Relaxed structures: Ga2SbSe

In Ga2SbSe, a fraction x of the Se atoms was replaced by S. Every composition used one cell of 12 atoms with 3 of these sites, and the atoms and the lattice relaxed.

Ga2SbSe (C2/m), relaxed in PBEsol (our DFT code):
{"group": "C2/m", "cell": {"a": 6.703, "b": 3.879, "c": 7.005, "beta": 108.68}, "sites": [["Ga", "4i", 0.2469, 0, 0.7403], ["Sb", "2a", 0, 0, 0], ["Se", "2d", 0, 0.5, 0.5]]}

Ga2SbSe (C2/m), relaxed in r2SCAN (our DFT code):
{"group": "C2/m", "cell": {"a": 6.811, "b": 3.943, "c": 6.963, "beta": 109.03}, "sites": [["Ga", "4i", 0.2488, 0, 0.7452], ["Sb", "2a", 0, 0, 0], ["Se", "2d", 0, 0.5, 0.5]]}

Ga2SbSe (C2/m), relaxed in HSE06 (our DFT code):
{"group": "C2/m", "cell": {"a": 6.803, "b": 3.939, "c": 6.961, "beta": 109.03}, "sites": [["Ga", "4i", 0.2487, 0, 0.745], ["Sb", "2a", 0, 0, 0], ["Se", "2d", 0, 0.5, 0.5]]}

Ga2SbSe (C2/m), relaxed in HISS (our DFT code):
{"group": "C2/m", "cell": {"a": 6.787, "b": 3.932, "c": 6.907, "beta": 109.09}, "sites": [["Ga", "4i", 0.2495, 0, 0.7469], ["Sb", "2a", 0, 0, 0], ["Se", "2d", 0, 0.5, 0.5]]}

Ga6Sb3Se2S (C2/m), unstable to distortion according to a learned potential, relaxed in SG4 (VASP):
{"group": "C2/m", "cell": {"a": 6.608, "b": 11.438, "c": 6.985, "beta": 108.44}, "sites": [["Ga", "4i", 0.2435, 0.5, 0.2596], ["Ga", "8j", 0.2384, 0.3385, 0.7315], ["S", "2d", 0, 0.5, 0.5], ["Sb", "2a", 0, 0, 0], ["Sb", "4g", 0, 0.3292, 0], ["Se", "4h", 0, 0.1661, 0.5]]}

Ga6Sb3Se2S (C2/m), unstable to distortion according to a learned potential, relaxed in r2SCAN (our DFT code):
{"group": "C2/m", "cell": {"a": 6.763, "b": 11.717, "c": 6.935, "beta": 108.96}, "sites": [["Ga", "4i", 0.2438, 0.5, 0.2549], ["Ga", "8j", 0.2418, 0.3375, 0.7387], ["S", "2d", 0, 0.5, 0.5], ["Sb", "2a", 0, 0, 0], ["Sb", "4g", 0, 0.3315, 0], ["Se", "4h", 0, 0.1669, 0.5]]}

Ga6Sb3Se2S (C2/m), unstable to distortion according to a learned potential, relaxed in HSE06 (our DFT code):
{"group": "C2/m", "cell": {"a": 6.751, "b": 11.694, "c": 6.941, "beta": 108.91}, "sites": [["Ga", "4i", 0.2432, 0.5, 0.254], ["Ga", "8j", 0.2409, 0.3379, 0.7375], ["S", "2d", 0, 0.5, 0.5], ["Sb", "2a", 0, 0, 0], ["Sb", "4g", 0, 0.3309, 0], ["Se", "4h", 0, 0.167, 0.5]]}

Ga6Sb3Se2S (C2/m), unstable to distortion according to a learned potential, relaxed in HISS (our DFT code):
{"group": "C2/m", "cell": {"a": 6.748, "b": 11.691, "c": 6.872, "beta": 109.09}, "sites": [["Ga", "4i", 0.2424, 0.5, 0.2514], ["Ga", "8j", 0.2419, 0.3375, 0.7399], ["S", "2d", 0, 0.5, 0.5], ["Sb", "2a", 0, 0, 0], ["Sb", "4g", 0, 0.3313, 0], ["Se", "4h", 0, 0.1674, 0.5]]}

Ga6Sb3SeS2 (C2/m), unstable to distortion according to a learned potential, relaxed in r2SCAN (our DFT code):
{"group": "C2/m", "cell": {"a": 6.707, "b": 11.615, "c": 6.907, "beta": 108.86}, "sites": [["Ga", "4i", 0.2344, 0, 0.7313], ["Ga", "8j", 0.2494, 0.1702, 0.2608], ["S", "4h", 0, 0.1651, 0.5], ["Sb", "2a", 0, 0, 0], ["Sb", "4g", 0, 0.3354, 0], ["Se", "2d", 0, 0.5, 0.5]]}

Ga6Sb3SeS2 (C2/m), unstable to distortion according to a learned potential, relaxed in HISS (our DFT code):
{"group": "C2/m", "cell": {"a": 6.699, "b": 11.615, "c": 6.833, "beta": 108.91}, "sites": [["Ga", "4i", 0.231, 0, 0.7285], ["Ga", "8j", 0.2453, 0.1692, 0.2552], ["S", "4h", 0, 0.1607, 0.5], ["Sb", "2a", 0, 0, 0], ["Sb", "4g", 0, 0.3366, 0], ["Se", "2d", 0, 0.5, 0.5]]}

Ga2SbS (C2/m), relaxed in PBEsol (our DFT code):
{"group": "C2/m", "cell": {"a": 6.532, "b": 3.764, "c": 6.952, "beta": 108.4}, "sites": [["Ga", "4i", 0.2417, 0, 0.7261], ["S", "2d", 0, 0.5, 0.5], ["Sb", "2a", 0, 0, 0]]}

Ga2SbS (C2/m), relaxed in r2SCAN (our DFT code):
{"group": "C2/m", "cell": {"a": 6.642, "b": 3.839, "c": 6.881, "beta": 108.83}, "sites": [["Ga", "4i", 0.2441, 0, 0.7324], ["S", "2d", 0, 0.5, 0.5], ["Sb", "2a", 0, 0, 0]]}

Ga2SbS (C2/m), relaxed in HSE06 (our DFT code):
{"group": "C2/m", "cell": {"a": 6.624, "b": 3.829, "c": 6.9, "beta": 108.78}, "sites": [["Ga", "4i", 0.2438, 0, 0.7317], ["S", "2d", 0, 0.5, 0.5], ["Sb", "2a", 0, 0, 0]]}

Ga2SbS (C2/m), relaxed in HISS (our DFT code):
{"group": "C2/m", "cell": {"a": 6.628, "b": 3.826, "c": 6.822, "beta": 108.97}, "sites": [["Ga", "4i", 0.2443, 0, 0.7344], ["S", "2d", 0, 0.5, 0.5], ["Sb", "2a", 0, 0, 0]]}
